Monoclinic Ge5SnSiC5 from first principles

Ge5SnSiC5 was derived from Ge5Si2C5 (Pm; itself made from C by substitution) by replacing 50% of the Si by Sn in an ordered pattern.

Method
We optimised the atoms and lattice with plane-wave r2SCAN in VASP, keeping the symmetry. For comparison we relaxed it with the machine-learned potential PET-OMat-S.

Computing times, on virtual CPUs of a shared server
Method | k-points | One run
r2SCAN (VASP) | 6×10×4 | not given
r2SCAN (GPAW) | 6×10×4 | 4.7 min on 8 CPUs
PET-OMat-S | n/a | under 1 s on 1 CPU
One run is the wall time to compute the 12-atom cell from scratch, at fixed geometry with those k-points, plus any analysis of its bands, orbitals and charges, which differs between methods.

The density of states is a broadened average over interpolated bands, and can be 20% or more from the value at the Fermi level itself. The formation energy's elemental references include diamond-cubic C.

Structure
The crystal is monoclinic (Pm). Its primitive cell in POSCAR format:
Ge5SnSiC5
1.0
-6.1336 0 0.0751
0 3.2786 0
0.108 0 -8.3918
C Sn Si Ge
5 1 1 5
Direct
0.6498 0 0.9033
0.8123 0.5 0.5643
0.7858 0.5 0.3712
0.335 0 0.5675
0.5572 0.5 0.2758
0.9612 0 0.0111
0.1652 0.5 0.608
0.2044 0.5 0.8825
0.5419 0.5 0.0158
0.653 0 0.6609
0.9597 0 0.3061
0.3746 0 0.3334

Properties
Formation energy (eV/atom): r2SCAN gives 0.690, PET-OMat-S gives 0.662
Volume per atom (Å³): r2SCAN gives 14.06, PET-OMat-S gives 14.37
Bulk modulus (GPa): PET-OMat-S gives 118
Density of states within 0.4 eV of E_F (states/eV per atom): r2SCAN gives 0.12

It has no band gap in r2SCAN. The tight-binding model GFN1-xTB has no result, as it relaxes the crystal to another structure.

Stability
At 0 K, PET-OMat-S finds no imaginary vibration in a supercell of 24 atoms. In r2SCAN it is unstable against its elements.